Trigonal Ti4MnSe8 from first principles

The starting structure is a calculated one from the Alexandria database (agm006064183).

How was it computed?
The geometry is from PBEsol (Quantum ESPRESSO, 40 Ry cutoff) under symmetry constraints. Values from the machine-learned potential PET-OMat-S and r2SCAN (VASP) follow a separate relaxation.

Computing times, on virtual CPUs of a shared AMD EPYC server
Method | k-points | One run
PBEsol (Quantum ESPRESSO) | 6×6×6 | 5.3 min on 16 CPUs
r2SCAN (VASP) | 6×6×6 | not given
TASK (VASP) | 6×6×6 | not given
HSEsol (VASP) | 3×3×3 | not given
HSE06 (VASP) | 3×3×3 | not given
PET-OMat-S | n/a | under 1 s on 1 CPU
PBEsol+DMFT (w2dynamics) | 6×6×6 | not given
One run is the wall time to compute the 13-atom cell from scratch, at fixed geometry with those k-points, plus any analysis of its bands, orbitals and charges, which differs between methods. DMFT's k-points and times are for primitive cells, which can have fewer atoms, and one run covers its bands and all the iterations of its loop.

The formation energy's elemental references include antiferromagnetic fcc Mn. The spins were started parallel, and another order may lie lower.

Where are the atoms?
The crystal is trigonal (R-3m). Its primitive cell in POSCAR format:
Ti4MnSe8
1.0
3.501 2.0213 6.2512
-3.501 2.0213 6.2512
0 -4.0426 6.2512
Ti Mn Se
4 1 8
Direct
0.5 0.5 0.5
0 0 0.5
0.5 0 0
0 0.5 0
0 0 0
0.2484 0.2484 0.2484
0.7516 0.7516 0.7516
0.7482 0.2538 0.7482
0.2518 0.7462 0.2518
0.7482 0.7482 0.2538
0.2518 0.2518 0.7462
0.2538 0.7482 0.7482
0.7462 0.2518 0.2518

What does the calculation predict?
Formation energy (eV/atom): PBEsol gives −1.039, PET-OMat-S gives −1.018
Spin moment per atom (μB): PBEsol gives 0.36, r2SCAN gives 0.49
Volume per atom (Å³): PBEsol gives 20.42, PET-OMat-S gives 21.94
Bulk modulus (GPa): PET-OMat-S gives 41

It has no band gap in PBEsol, and the states at the Fermi level are mainly Ti d. Dynamical mean-field theory (PBEsol+DMFT in w2dynamics; U = 6 eV and J = 0.76 eV on Mn d; U = 3.7 eV and J = 0.57 eV on Ti d; a static U of 3 eV on Se p) describes the paramagnet at 600 K. Such results depend on U and J, and some true Mott insulators stay metals. The paramagnet is a metal whose carriers scatter off the localised d electrons of Mn, so no mass enhancement is given. It has unscreened d moments of up to 4.3 μB.

What is known of its stability?
At 0 K, PET-OMat-S finds no imaginary vibration at the zone centre.